Relaxed structures from a DFT study of C on F's site in MgF2 (P42/mnm)

They can include metastable forms and reference structures, such as a clean host or a free molecule. Learned potentials proposed many of the starting structures, and made any amorphous part.

A periodic cell (CF51Mg26, charge -3), relaxed in r2SCAN:
78
Lattice="9.2388 0 -3.0447 0 4.6194 -9.1341 4.6194 9.2388 0" pbc="T T T"
Mg 7.385 6.942 -10.804
F 8.376 10.175 -10.611
Mg 11.532 11.538 -10.626
F 10.143 12.981 -10.639
F 7.945 5.102 -10.417
F 10.503 8.728 -10.377
Mg 9.237 4.543 -9.137
Mg 4.586 4.699 -9.132
F 10.562 6.019 -9.079
F 5.949 6.088 -9.079
F 3.22 7.752 -9.105
F 7.963 7.826 -9.103
Mg 4.584 9.153 -9.149
Mg 9.266 9.345 -9.079
F 6.017 10.613 -9.143
F 7.871 12.422 -9.115
F 10.549 10.837 -9.029
F 12.581 12.263 -9.035
Mg 1.927 6.912 -7.747
F 5.575 3.806 -7.619
F 3.565 5.47 -7.613
F 8.285 5.48 -7.626
Mg 6.93 6.932 -7.649
F 5.599 8.384 -7.597
F 10.242 8.415 -7.606
F 12.902 10.036 -7.612
F 3.715 10.122 -7.615
F 8.281 10.118 -7.556
Mg 6.895 11.534 -7.623
F 5.528 12.933 -7.629
Mg 11.555 11.561 -7.513
F 10.549 6.223 -6.194
F 3.21 3.185 -6.124
F 7.992 3.196 -6.089
Mg 4.59 4.634 -6.108
Mg 9.292 4.712 -6.129
F 6.009 6.062 -6.098
F 3.327 7.725 -6.104
F 7.905 7.811 -6.118
Mg 4.601 9.207 -6.099
Mg 9.321 9.238 -6.06
F 5.991 10.649 -6.072
F 10.595 10.69 -6.108
F 10.551 4.128 -4.84
F 12.603 9.684 -4.818
F 5.53 3.693 -4.711
Mg 2.36 2.31 -4.552
F 0.984 3.746 -4.58
F 8.397 5.546 -4.606
Mg 2.366 6.917 -4.635
Mg 6.999 6.898 -4.572
Mg 11.577 6.859 -4.592
F 5.612 8.326 -4.612
F 8.328 10.099 -4.578
F 3.678 5.422 -4.548
F 10.179 8.319 -4.526
Mg 7.544 2.288 -4.367
Mg 9.118 0.083 -3.059
F 1.345 1.383 -3.144
F 6.141 1.444 -3.053
C 9.522 2.131 -3.074
F 3.336 3.085 -3.062
F 7.358 3.789 -3.051
Mg 4.794 4.442 -3.055
F 5.999 6.071 -3.067
F 3.364 7.629 -3.121
F 7.88 7.852 -3.052
Mg 4.656 9.129 -3.068
Mg 9.394 4.325 -3.037
F 10.633 6.032 -3.034
F 12.501 7.721 -3.041
Mg 9.3 9.333 -3.018
F 3.759 5.462 -1.562
F 3.603 0.873 -1.521
Mg 6.964 6.909 -1.533
F 5.579 8.313 -1.513
Mg 1.97 2.301 -1.427
F 5.561 3.637 -1.417

A periodic cell (CF51Mg26, charge -1, atomic moments summing to 0.9 μB), relaxed in r2SCAN:
78
Lattice="9.2388 0 -3.0447 0 4.6194 -9.1341 4.6194 9.2388 0" pbc="T T T"
Mg 6.924 6.915 -10.657
F 8.333 10.147 -10.677
F 8.137 5.399 -10.587
F 10.203 8.426 -10.599
Mg 11.519 11.531 -10.63
F 10.13 12.942 -10.635
Mg 9.242 4.627 -9.166
Mg 4.57 4.674 -9.129
C 1.295 5.944 -9.139
F 10.64 6.032 -9.122
F 5.976 6.07 -9.113
F 7.851 7.834 -9.14
F 3.356 7.964 -9.136
Mg 4.686 9.307 -9.128
Mg 9.223 9.257 -9.131
F 6.085 10.636 -9.132
F 10.617 10.652 -9.103
F 12.441 12.44 -9.1
F 7.846 12.465 -9.129
Mg 2.365 6.991 -7.666
F 5.53 3.725 -7.62
F 8.316 5.528 -7.624
Mg 6.929 6.935 -7.613
F 10.145 8.347 -7.614
F 5.582 8.377 -7.587
F 3.739 10.185 -7.589
F 8.317 10.153 -7.606
F 12.95 10.152 -7.601
Mg 6.93 11.571 -7.596
Mg 11.546 11.557 -7.6
F 3.787 5.578 -7.547
F 5.407 12.772 -7.547
F 3.23 3.234 -6.082
F 7.847 3.219 -6.08
Mg 4.645 4.624 -6.08
Mg 9.234 4.633 -6.114
F 6.054 6.018 -6.077
F 10.62 6.038 -6.129
F 7.86 7.836 -6.091
F 3.246 7.863 -6.086
Mg 9.241 9.248 -6.093
Mg 4.637 9.258 -6.072
F 6.066 10.615 -6.059
F 10.59 10.681 -6.106
F 12.761 10.013 -4.652
Mg 2.319 2.32 -4.55
Mg 6.938 2.294 -4.569
F 0.913 3.719 -4.581
F 5.552 3.712 -4.57
F 10.209 3.805 -4.639
F 3.73 5.536 -4.564
F 8.34 5.524 -4.566
Mg 2.313 6.937 -4.6
Mg 6.953 6.932 -4.564
Mg 11.531 6.903 -4.601
F 5.545 8.325 -4.564
F 10.14 8.32 -4.58
F 8.343 10.152 -4.57
F 1.413 1.41 -3.065
F 6.008 1.416 -3.058
F 3.253 3.241 -3.059
Mg 9.283 4.557 -3.053
F 6.07 5.989 -3.07
F 3.202 7.821 -3.088
Mg 13.731 9.117 -3.051
F 7.847 3.205 -3.048
Mg 4.649 4.631 -3.046
F 10.621 6.009 -3.049
F 12.369 7.765 -3.048
F 7.849 7.855 -3.045
Mg 4.635 9.239 -3.022
Mg 9.262 9.237 -3.049
F 3.791 0.956 -1.576
F 5.414 8.143 -1.595
Mg 2.369 2.369 -1.476
F 5.583 3.75 -1.53
F 3.745 5.561 -1.541
Mg 6.944 6.938 -1.532

A periodic cell (CF51Mg26, charge +1, atomic moments summing to 1.2 μB), relaxed in r2SCAN:
78
Lattice="9.2388 0 -3.0447 0 4.6194 -9.1341 4.6194 9.2388 0" pbc="T T T"
F 10.019 7.716 -11.154
Mg 6.885 6.937 -10.666
F 8.396 10.066 -10.655
F 10.162 12.916 -10.676
F 8.222 5.479 -10.628
Mg 11.542 11.507 -10.644
Mg 4.698 4.56 -9.15
Mg 9.26 4.638 -9.157
F 10.716 6.062 -9.151
F 7.867 7.846 -9.164
F 10.645 10.544 -9.151
F 6.003 6.04 -9.131
F 3.292 7.829 -9.085
Mg 4.658 9.275 -9.127
F 6.065 10.647 -9.122
F 7.906 12.41 -9.135
F 12.479 12.422 -9.145
Mg 9.118 9.332 -8.995
C 1.022 6.515 -8.899
F 0.921 3.76 -7.65
F 8.336 5.545 -7.659
F 5.586 3.654 -7.621
F 3.816 5.405 -7.612
Mg 6.936 6.93 -7.619
Mg 11.557 6.95 -7.565
F 5.529 8.33 -7.593
F 10.121 8.338 -7.62
F 3.718 10.132 -7.603
F 12.981 10.156 -7.581
Mg 11.587 11.514 -7.611
Mg 6.932 11.61 -7.593
Mg 2.695 6.872 -7.475
F 8.291 10.186 -7.51
Mg 9.224 4.624 -6.155
F 3.239 3.24 -6.072
F 7.845 3.21 -6.082
Mg 4.7 4.553 -6.066
F 6.014 6.027 -6.103
F 10.624 6.029 -6.102
F 7.826 7.859 -6.105
Mg 4.673 9.299 -6.063
F 10.636 10.619 -6.097
F 6.018 10.697 -6.09
F 3.244 7.928 -6.01
Mg 9.241 9.227 -6.037
F 8.291 5.572 -4.665
Mg 2.32 2.328 -4.565
Mg 6.905 2.283 -4.579
F 0.924 3.732 -4.599
F 10.171 3.797 -4.624
F 3.749 5.563 -4.593
Mg 11.515 6.884 -4.559
Mg 6.907 6.963 -4.583
F 12.893 10.109 -4.562
F 5.547 3.703 -4.539
F 10.135 8.3 -4.536
F 5.553 8.367 -4.542
F 8.316 10.144 -4.538
Mg 9.117 4.686 -3.184
F 3.255 3.254 -3.072
F 7.768 3.255 -3.079
F 1.413 1.44 -3.014
F 5.992 1.393 -3.038
Mg 4.637 4.658 -3.049
F 10.62 5.927 -3.009
F 6.049 6.035 -3.028
F 3.236 7.832 -3.002
F 7.857 7.812 -3.033
F 12.421 7.76 -3.041
Mg 9.219 9.238 -3.025
Mg 13.722 9.172 -3.032
Mg 4.641 9.252 -3.013
Mg 2.377 2.4 -1.563
F 3.68 0.898 -1.467
F 5.53 3.735 -1.515
F 3.704 5.518 -1.511
Mg 6.948 6.942 -1.512
F 5.567 8.387 -1.457

A periodic cell (CF51Mg26, charge +3), relaxed in r2SCAN:
78
Lattice="9.2388 0 -3.0447 0 4.6194 -9.1341 4.6194 9.2388 0" pbc="T T T"
F 10.088 12.823 -10.773
F 8.382 5.574 -10.68
Mg 6.964 7.034 -10.675
F 10.04 8.379 -10.695
Mg 11.517 11.361 -10.743
F 8.327 10.285 -10.628
F 7.598 3.378 -9.163
F 6.074 6.135 -9.156
Mg 5.892 4.329 -9.128
Mg 9.292 4.664 -9.124
C 2.728 5.122 -9.079
F 3.067 7.86 -9.132
F 7.828 7.929 -9.144
Mg 4.633 9.258 -9.138
Mg 9.201 9.3 -9.126
F 6.067 10.703 -9.137
F 10.649 10.661 -9.121
F 7.651 12.967 -9.08
F 3.604 5.53 -7.996
F 8.274 5.541 -7.674
F 10.134 8.333 -7.659
Mg 6.959 7.036 -7.611
F 5.503 8.343 -7.634
F 3.735 10.122 -7.585
F 13.014 10.156 -7.602
F 8.353 10.263 -7.621
F 5.438 12.884 -7.595
F 5.5 3.582 -7.481
Mg 2.266 7.2 -7.489
Mg 11.573 11.391 -7.507
Mg 6.834 11.48 -7.515
F 1.469 6.028 -6.166
F 5.948 6.01 -6.195
F 7.793 3.204 -6.081
F 3.142 3.289 -6.124
Mg 9.156 4.629 -6.12
F 10.628 5.953 -6.146
F 7.793 7.901 -6.098
Mg 4.668 9.208 -6.053
Mg 9.231 9.235 -6.119
Mg 4.667 4.525 -5.976
F 3.259 7.859 -6.038
F 10.688 10.536 -6.014
F 6.031 10.593 -6.028
Mg 2.309 2.302 -4.559
F 0.842 3.665 -4.578
F 10.008 3.701 -4.551
F 3.719 5.525 -4.591
F 8.276 5.584 -4.625
Mg 6.886 6.947 -4.622
Mg 11.509 6.862 -4.628
F 10.118 8.239 -4.646
F 8.361 10.169 -4.562
F 8.425 0.954 -4.478
Mg 6.927 2.27 -4.524
F 5.514 3.63 -4.509
Mg 2.32 6.931 -4.539
F 5.519 8.315 -4.529
Mg 9.283 9.133 -3.177
F 3.232 3.245 -3.083
F 7.786 3.275 -3.055
Mg 9.107 4.707 -3.076
F 10.614 5.931 -3.112
F 6.008 5.982 -3.123
F 1.469 1.384 -2.959
Mg 4.615 4.627 -3.048
F 3.216 7.844 -3.022
F 12.355 7.758 -3.05
F 7.771 7.897 -3.027
Mg 13.707 9.078 -3.024
Mg 4.631 9.238 -3.019
F 6.007 1.33 -2.947
Mg 2.254 2.563 -1.634
Mg 6.813 6.873 -1.639
F 5.497 3.722 -1.51
F 3.712 5.518 -1.515
F 5.5 8.308 -1.472
F 3.536 0.89 -1.079

A periodic cell (CF51Mg26, charge -2, atomic moments summing to 0.5 μB), relaxed in r2SCAN:
78
Lattice="9.2388 0 -3.0447 0 4.6194 -9.1341 4.6194 9.2388 0" pbc="T T T"
Mg 6.935 6.947 -10.637
F 8.34 10.177 -10.604
Mg 11.51 11.512 -10.644
F 10.147 12.964 -10.639
F 8.049 5.348 -10.496
F 10.338 8.537 -10.413
Mg 9.22 4.601 -9.162
Mg 4.593 4.654 -9.126
F 10.591 6.032 -9.123
F 5.943 6.094 -9.091
F 3.385 7.825 -9.104
F 7.878 7.835 -9.108
Mg 4.632 9.267 -9.12
Mg 9.216 9.323 -9.102
F 6.025 10.65 -9.124
F 10.583 10.75 -9.058
F 7.856 12.449 -9.111
F 12.499 12.373 -9.094
Mg 2.199 6.899 -7.737
F 5.575 3.769 -7.611
F 3.669 5.487 -7.588
F 8.274 5.5 -7.636
Mg 6.929 6.945 -7.607
F 5.611 8.399 -7.586
F 10.204 8.423 -7.607
F 3.713 10.141 -7.584
F 8.286 10.148 -7.561
F 12.925 10.083 -7.615
Mg 6.9 11.568 -7.604
Mg 11.568 11.554 -7.564
F 5.484 12.915 -7.608
F 10.542 6.199 -6.201
F 3.231 3.201 -6.096
F 7.944 3.192 -6.083
Mg 4.627 4.615 -6.087
Mg 9.266 4.694 -6.147
F 6.02 6.041 -6.083
F 3.306 7.763 -6.119
F 7.898 7.805 -6.089
Mg 4.626 9.213 -6.081
Mg 9.284 9.254 -6.072
F 6.003 10.652 -6.071
F 10.589 10.726 -6.082
F 10.534 4.073 -4.886
F 12.625 9.821 -4.769
Mg 2.324 2.31 -4.558
F 0.946 3.742 -4.609
F 5.575 3.711 -4.62
F 3.69 5.465 -4.563
F 8.362 5.465 -4.587
Mg 2.331 6.948 -4.638
Mg 6.999 6.878 -4.553
Mg 11.533 6.875 -4.592
F 5.592 8.316 -4.582
F 8.317 10.112 -4.577
Mg 7.124 2.305 -4.485
F 10.159 8.325 -4.548
C 9.945 1.965 -3.163
Mg 9.128 0.061 -3.068
F 1.382 1.402 -3.097
F 3.341 3.122 -3.084
Mg 9.47 4.161 -3.107
Mg 4.683 4.567 -3.052
F 6.024 6.023 -3.057
F 3.301 7.704 -3.112
F 6.018 1.422 -3.038
F 7.549 3.498 -2.952
F 10.64 5.963 -3.04
F 7.864 7.838 -3.046
F 12.442 7.761 -3.036
Mg 4.644 9.183 -3.043
Mg 9.252 9.259 -3.037
F 3.693 0.899 -1.532
Mg 2.268 2.369 -1.476
F 5.521 3.72 -1.465
F 3.732 5.515 -1.549
Mg 6.957 6.914 -1.525
F 5.528 8.274 -1.534

A periodic cell (CF51Mg26, atomic moments summing to 1.6 μB), relaxed in r2SCAN:
78
Lattice="9.2388 0 -3.0447 0 4.6194 -9.1341 4.6194 9.2388 0" pbc="T T T"
F 8.252 5.461 -10.653
Mg 6.92 6.921 -10.659
F 8.327 10.138 -10.658
F 10.189 8.37 -10.625
Mg 11.498 11.505 -10.627
F 10.133 12.942 -10.646
Mg 4.608 4.649 -9.133
Mg 9.241 4.626 -9.148
C 1.35 5.978 -9.138
F 6.008 6.04 -9.13
F 10.654 6.035 -9.125
F 7.845 7.828 -9.144
F 3.261 7.875 -9.136
Mg 9.227 9.236 -9.125
Mg 4.646 9.265 -9.132
F 6.037 10.644 -9.139
F 10.622 10.632 -9.098
F 12.45 12.445 -9.134
F 7.838 12.48 -9.139
F 5.533 3.722 -7.617
F 8.321 5.525 -7.623
F 3.758 5.579 -7.583
Mg 6.93 6.933 -7.613
Mg 11.552 6.933 -7.597
F 5.54 8.345 -7.602
F 10.146 8.328 -7.607
F 3.704 10.14 -7.599
F 8.32 10.151 -7.612
F 12.965 10.167 -7.596
Mg 6.938 11.565 -7.623
Mg 11.552 11.558 -7.605
F 5.466 12.88 -7.609
Mg 2.405 7.026 -7.534
F 3.223 3.243 -6.108
F 7.849 3.21 -6.08
Mg 4.64 4.628 -6.087
Mg 9.228 4.617 -6.105
F 6.039 6.027 -6.083
F 10.623 6.01 -6.112
F 7.85 7.841 -6.095
Mg 9.241 9.245 -6.093
Mg 4.649 9.269 -6.071
F 6.043 10.645 -6.1
F 10.625 10.652 -6.095
F 3.258 7.882 -6.02
Mg 2.317 2.319 -4.592
Mg 6.929 2.301 -4.569
F 0.909 3.712 -4.584
F 5.557 3.724 -4.574
F 10.19 3.751 -4.603
F 8.329 5.518 -4.568
F 3.732 5.551 -4.572
Mg 6.949 6.938 -4.568
Mg 11.505 6.881 -4.583
F 5.555 8.347 -4.555
F 10.139 8.316 -4.575
F 12.876 10.079 -4.575
F 8.336 10.156 -4.574
F 1.422 1.422 -3.059
F 6.017 1.4 -3.054
F 3.263 3.262 -3.121
Mg 4.655 4.651 -3.059
F 6.046 6.027 -3.051
Mg 9.249 9.237 -3.052
F 7.849 3.198 -3.045
Mg 9.244 4.583 -3.047
F 10.606 5.992 -3.041
F 12.365 7.742 -3.04
F 3.212 7.828 -3.034
F 7.843 7.854 -3.04
Mg 13.697 9.077 -3.047
Mg 4.632 9.246 -3.034
F 3.758 0.957 -1.552
Mg 2.408 2.407 -1.606
F 5.54 3.722 -1.531
F 3.709 5.521 -1.533
Mg 6.945 6.935 -1.526
F 5.471 8.257 -1.527

A periodic cell (CF51Mg26, charge +2, atomic moments summing to 0.6 μB), relaxed in r2SCAN:
78
Lattice="9.2388 0 -3.0447 0 4.6194 -9.1341 4.6194 9.2388 0" pbc="T T T"
F 10.148 12.935 -10.798
F 8.396 5.543 -10.704
Mg 6.936 6.914 -10.655
F 10.058 8.412 -10.691
F 8.275 10.168 -10.652
Mg 11.553 11.485 -10.682
F 10.686 6.065 -9.195
F 12.363 12.516 -9.153
Mg 4.925 4.306 -9.135
Mg 9.252 4.632 -9.136
C 2.316 5.468 -9.104
F 5.954 5.946 -9.147
F 7.812 7.822 -9.139
F 3.145 7.922 -9.122
Mg 4.657 9.272 -9.114
Mg 9.169 9.271 -9.134
F 6.011 10.683 -9.131
F 10.579 10.708 -9.127
F 7.977 12.366 -9.127
Mg 4.585 13.722 -9.12
F 3.295 5.441 -8.021
F 8.302 5.536 -7.651
F 10.17 8.331 -7.682
Mg 6.913 6.932 -7.623
F 5.51 8.314 -7.621
F 3.695 10.111 -7.576
F 8.318 10.142 -7.602
F 12.994 10.167 -7.605
Mg 6.947 11.531 -7.604
Mg 11.592 11.509 -7.581
F 5.525 12.91 -7.587
F 5.547 3.705 -7.472
Mg 2.268 7.258 -7.487
Mg 9.251 9.216 -6.152
F 7.843 3.206 -6.072
F 3.236 3.265 -6.109
Mg 9.176 4.656 -6.122
F 5.926 6.037 -6.127
F 10.646 5.978 -6.116
F 7.823 7.838 -6.114
Mg 4.686 9.256 -6.065
F 6.049 10.648 -6.092
F 10.669 10.609 -6.068
F 3.306 7.841 -6.027
Mg 4.719 4.514 -5.911
F 10.188 8.268 -4.694
Mg 2.322 2.308 -4.591
F 0.905 3.713 -4.568
F 8.261 5.571 -4.612
Mg 11.559 6.872 -4.601
Mg 6.902 6.97 -4.586
F 8.354 10.137 -4.589
F 8.418 0.923 -4.496
Mg 6.97 2.267 -4.54
F 5.6 3.672 -4.46
F 10.044 3.778 -4.545
F 3.739 5.508 -4.549
Mg 2.335 6.918 -4.536
F 5.573 8.384 -4.538
Mg 9.334 9.127 -3.235
F 3.298 3.229 -3.1
Mg 9.111 4.708 -3.065
F 10.599 6.014 -3.068
F 12.443 7.769 -3.061
F 5.986 1.354 -3.01
F 1.447 1.468 -2.974
F 7.825 3.212 -3.025
Mg 4.684 4.644 -3.002
F 6.031 6.05 -3.05
F 3.26 7.828 -3.033
F 7.851 7.886 -3.034
Mg 4.645 9.26 -3.029
Mg 2.275 2.647 -1.629
F 5.512 3.676 -1.479
F 3.701 5.48 -1.511
Mg 6.929 6.938 -1.531
F 5.552 8.327 -1.518
F 3.267 0.835 -1.081

A periodic cell (CF51Mg26, charge +5), relaxed in r2SCAN:
78
Lattice="9.2388 0 -3.0447 0 4.6194 -9.1341 4.6194 9.2388 0" pbc="T T T"
Mg 8.797 4.609 -11.95
F 10.138 8.153 -10.679
F 9.927 12.925 -10.746
Mg 6.957 7.013 -10.564
F 8.562 10.132 -10.615
Mg 11.512 11.382 -10.629
F 8.411 5.716 -10.512
F 12.33 12.588 -9.266
F 5.971 5.995 -9.188
F 7.82 12.454 -9.202
Mg 9.287 4.607 -9.083
F 3.168 7.883 -9.12
F 7.77 7.949 -9.063
Mg 9.353 9.108 -9.072
F 10.683 10.557 -9.098
Mg 4.734 4.499 -9.024
Mg 4.714 9.166 -9.008
F 5.981 10.624 -9.013
F 13.061 10.431 -7.784
F 3.706 5.541 -7.702
Mg 11.543 11.63 -7.694
F 5.451 12.993 -7.729
F 8.379 5.592 -7.61
Mg 6.93 6.918 -7.614
F 3.754 10.127 -7.585
F 8.423 10.209 -7.622
Mg 6.942 11.587 -7.575
F 5.462 3.601 -7.53
F 10.109 8.142 -7.518
F 5.473 8.226 -7.517
Mg 2.493 7.048 -7.45
Mg 12.942 9.364 -6.285
F 6.016 5.935 -6.156
F 7.731 3.226 -6.117
F 3.161 3.352 -6.14
Mg 4.588 4.637 -6.099
Mg 9.033 4.628 -6.075
F 1.537 5.915 -6.096
Mg 9.164 9.198 -6.136
F 11.005 10.308 -6.07
F 7.682 7.911 -6.004
Mg 4.72 9.276 -6.042
F 6.172 10.62 -6.028
F 10.765 5.619 -5.907
F 3.217 7.923 -5.884
Mg 6.69 6.901 -4.664
Mg 6.97 2.379 -4.56
Mg 2.439 2.456 -4.632
F 9.843 3.526 -4.566
F 5.507 3.644 -4.596
F 10.005 8.125 -4.644
F 8.442 0.879 -4.498
F 0.857 3.623 -4.489
F 3.838 5.557 -4.509
F 8.273 5.642 -4.478
Mg 2.282 6.747 -4.523
Mg 11.445 6.853 -4.539
F 8.506 10.254 -4.496
F 5.359 8.374 -4.352
Mg 9.624 9.269 -3.226
Mg 4.806 4.633 -3.077
F 10.767 5.664 -3.147
F 6.275 1.34 -3.004
F 3.251 3.28 -3.04
F 7.702 3.312 -3.002
Mg 9.149 4.527 -3.011
F 3.107 7.65 -2.955
F 12.199 7.818 -3.042
F 6.155 10.331 -2.951
F 6.13 6.163 -2.911
F 7.519 8.578 -2.83
C 6.797 9.508 -2.141
F 5.544 3.752 -1.488
Mg 2.378 4.039 -1.541
F 3.722 5.443 -1.482
F 3.025 0.962 -1.392
F 5.928 8.818 -1.404
Mg 7.062 6.535 -1.288

A periodic cell (CF51Mg26, charge +4, atomic moments summing to 0.7 μB), relaxed in r2SCAN:
78
Lattice="9.2388 0 -3.0447 0 4.6194 -9.1341 4.6194 9.2388 0" pbc="T T T"
Mg 13.444 13.805 -11.97
F 10.143 8.154 -10.681
F 10.079 12.93 -10.656
Mg 6.876 6.953 -10.582
F 8.45 10.047 -10.607
Mg 11.512 11.405 -10.6
F 8.304 5.612 -10.526
F 6.021 10.759 -9.176
F 7.863 12.523 -9.19
F 12.39 12.496 -9.179
Mg 9.256 4.603 -9.073
F 5.943 6.024 -9.125
F 3.212 7.943 -9.082
F 7.779 7.859 -9.087
Mg 9.284 9.105 -9.08
F 10.633 10.553 -9.105
Mg 4.753 4.518 -9.004
Mg 4.785 9.261 -9.041
F 0.869 3.798 -7.724
F 3.716 5.563 -7.671
F 12.969 10.289 -7.712
F 8.338 5.549 -7.582
Mg 6.927 6.927 -7.573
F 3.773 10.152 -7.592
F 8.348 10.182 -7.641
Mg 6.951 11.611 -7.633
Mg 11.499 11.55 -7.624
F 5.54 3.683 -7.504
F 10.106 8.178 -7.541
F 5.545 8.323 -7.539
Mg 2.51 7.069 -7.449
F 3.218 3.335 -6.167
F 7.77 3.127 -6.065
Mg 9.031 4.567 -6.066
Mg 4.623 4.686 -6.072
F 1.483 5.959 -6.106
Mg 9.167 9.246 -6.126
Mg 4.721 9.297 -6.056
F 10.724 10.475 -6.071
F 6.105 10.703 -6.068
F 6.006 6.054 -6.038
F 7.766 7.893 -6.03
F 10.738 5.646 -5.896
F 3.282 7.891 -5.892
Mg 2.443 2.478 -4.653
F 10.099 8.213 -4.671
Mg 6.852 2.277 -4.553
F 5.507 3.672 -4.588
F 9.881 3.513 -4.53
F 0.872 3.647 -4.493
F 3.748 5.525 -4.511
F 8.28 5.533 -4.497
Mg 2.256 6.78 -4.523
Mg 11.451 6.885 -4.544
Mg 6.892 6.978 -4.539
F 12.964 10.021 -4.504
F 8.334 10.179 -4.459
F 5.509 8.467 -4.346
Mg 9.409 9.106 -3.17
Mg 4.102 9.231 -3.196
Mg 4.788 4.648 -3.083
F 10.732 5.684 -3.144
F 6.027 1.311 -2.988
F 7.72 3.155 -3.021
F 3.233 3.315 -3.039
Mg 9.102 4.483 -3.001
F 3.132 7.674 -2.981
F 12.284 7.74 -3.029
F 7.923 7.831 -2.973
F 1.372 1.407 -2.854
F 6.042 6.126 -2.946
C 6.776 9.74 -2.246
F 5.961 8.855 -1.595
F 5.524 3.744 -1.498
Mg 2.397 4.07 -1.505
F 3.715 5.476 -1.485
Mg 7.156 6.76 -1.481
F 2.998 1.073 -1.396

A periodic cell (CF51Mg26, charge +4, atomic moments summing to 0.7 μB), relaxed in r2SCAN:
78
Lattice="9.2388 0 -3.0447 0 4.6194 -9.1341 4.6194 9.2388 0" pbc="T T T"
F 9.01 6.035 -10.888
Mg 6.676 7.153 -10.662
Mg 11.355 11.433 -10.655
F 10.162 12.967 -10.665
F 10.196 7.881 -10.592
F 8.305 10.017 -10.645
C 10.209 6.552 -10.545
F 10.548 6.103 -9.343
Mg 4.61 4.482 -9.164
F 7.902 7.721 -9.213
Mg 4.521 9.49 -9.184
F 7.922 12.307 -9.165
F 12.333 12.303 -9.177
F 3.356 7.805 -9.106
F 10.51 10.57 -9.107
F 5.896 10.856 -9.146
Mg 9.382 3.823 -8.952
F 5.813 6.204 -9.017
Mg 9.067 9.316 -8.997
F 8.462 5.271 -7.84
F 0.912 3.847 -7.683
Mg 7.229 6.748 -7.66
F 10.156 8.322 -7.676
F 5.578 3.722 -7.619
F 3.614 5.313 -7.642
Mg 4.314 7.035 -7.602
F 5.53 8.515 -7.64
F 3.592 10.139 -7.599
F 12.898 10.16 -7.564
Mg 11.46 11.483 -7.567
Mg 6.96 11.587 -7.632
F 8.174 10.074 -7.493
F 5.801 6.194 -6.339
F 10.609 6.11 -6.175
F 7.908 7.741 -6.168
F 3.249 3.153 -6.092
F 7.907 3.159 -6.116
Mg 4.641 4.491 -6.072
Mg 9.303 4.597 -6.095
F 3.4 7.833 -6.092
Mg 9.264 9.186 -6.054
Mg 4.602 9.45 -6.053
F 5.755 11.051 -6.076
F 10.611 10.623 -6.033
F 8.195 5.526 -4.762
F 3.686 5.559 -4.664
Mg 6.967 2.287 -4.555
F 5.614 3.764 -4.564
Mg 11.43 6.906 -4.581
Mg 6.903 7.045 -4.624
F 5.615 8.521 -4.63
F 8.293 10.049 -4.57
Mg 2.464 2.277 -4.513
F 10.155 3.702 -4.47
Mg 2.477 7.105 -4.485
F 10.165 8.348 -4.539
F 8.447 0.909 -4.428
F 1.192 3.744 -4.375
Mg 9.01 4.745 -3.212
F 3.432 3.204 -3.072
Mg 4.624 4.744 -3.108
F 10.508 5.944 -3.058
F 6.005 6.117 -3.125
F 7.937 7.75 -3.077
F 6.049 1.403 -2.959
F 1.467 1.5 -2.985
F 7.795 3.253 -3.005
F 12.352 7.697 -2.996
Mg 9.231 9.24 -3.029
Mg 4.699 9.353 -3.047
F 3.303 7.916 -2.935
Mg 2.477 2.481 -1.59
F 3.586 5.558 -1.602
Mg 6.976 6.909 -1.586
F 5.703 8.41 -1.601
F 3.66 0.896 -1.451
F 5.507 3.979 -1.49
Mg 4.554 8.82 -0.182

A periodic cell (CF51Mg26, charge +3), relaxed in r2SCAN:
78
Lattice="9.2388 0 -3.0447 0 4.6194 -9.1341 4.6194 9.2388 0" pbc="T T T"
Mg 6.854 6.844 -10.67
F 9.87 8.178 -10.674
Mg 11.506 11.604 -10.684
F 10.09 12.867 -10.749
F 8.273 5.414 -10.621
Mg 11.594 8.82 -10.648
F 8.302 10.165 -10.65
Mg 4.67 4.505 -9.259
F 10.75 10.318 -9.31
Mg 4.785 9.219 -9.191
Mg 9.037 4.459 -9.08
F 5.94 5.945 -9.098
F 7.704 7.785 -9.144
F 3.161 7.926 -9.104
Mg 9.052 9.154 -9.122
F 6.066 10.653 -9.118
F 12.317 12.363 -9.118
F 7.846 12.465 -9.119
C 1.838 5.652 -7.838
F 3.159 5.465 -7.726
F 10.124 8.201 -7.689
F 0.963 3.747 -7.581
F 5.447 3.667 -7.647
F 8.345 5.523 -7.636
Mg 6.899 6.879 -7.602
F 5.511 8.305 -7.603
F 3.757 10.128 -7.611
F 8.395 10.13 -7.597
F 13.002 10.135 -7.607
Mg 11.521 11.429 -7.578
Mg 7.014 11.497 -7.612
F 1.483 5.923 -6.564
F 7.792 3.205 -6.114
F 3.231 3.279 -6.132
Mg 9.256 4.585 -6.097
F 5.971 5.975 -6.116
F 10.716 5.971 -6.145
F 7.793 7.816 -6.111
F 3.197 7.96 -6.1
Mg 9.252 9.132 -6.087
F 10.663 10.528 -6.085
F 6.056 10.674 -6.115
Mg 4.756 4.478 -5.984
Mg 4.793 9.23 -6.014
Mg 6.924 2.234 -4.561
Mg 2.343 2.327 -4.596
F 0.903 3.716 -4.63
F 8.347 5.535 -4.607
F 3.735 5.557 -4.65
Mg 11.539 6.837 -4.572
Mg 6.931 6.909 -4.572
F 10.107 8.191 -4.55
F 8.338 10.147 -4.622
F 8.427 0.963 -4.505
F 5.553 3.637 -4.496
F 10.111 3.642 -4.517
Mg 2.473 7.048 -4.481
F 5.543 8.298 -4.506
F 6.018 1.28 -3.053
F 3.227 3.301 -3.127
Mg 4.639 4.647 -3.053
Mg 9.036 4.573 -3.076
F 7.806 7.843 -3.051
Mg 9.17 9.229 -3.105
F 1.462 1.445 -3.032
F 7.748 3.155 -3.032
F 6.029 6.01 -3.039
F 12.422 7.75 -3.049
Mg 13.731 9.147 -3.04
Mg 4.692 9.283 -2.998
F 10.761 5.704 -2.883
F 3.271 7.88 -2.94
Mg 2.425 2.449 -1.612
F 5.485 3.626 -1.56
F 3.668 0.927 -1.477
F 3.747 5.507 -1.496
Mg 6.92 6.958 -1.535
F 5.587 8.413 -1.425
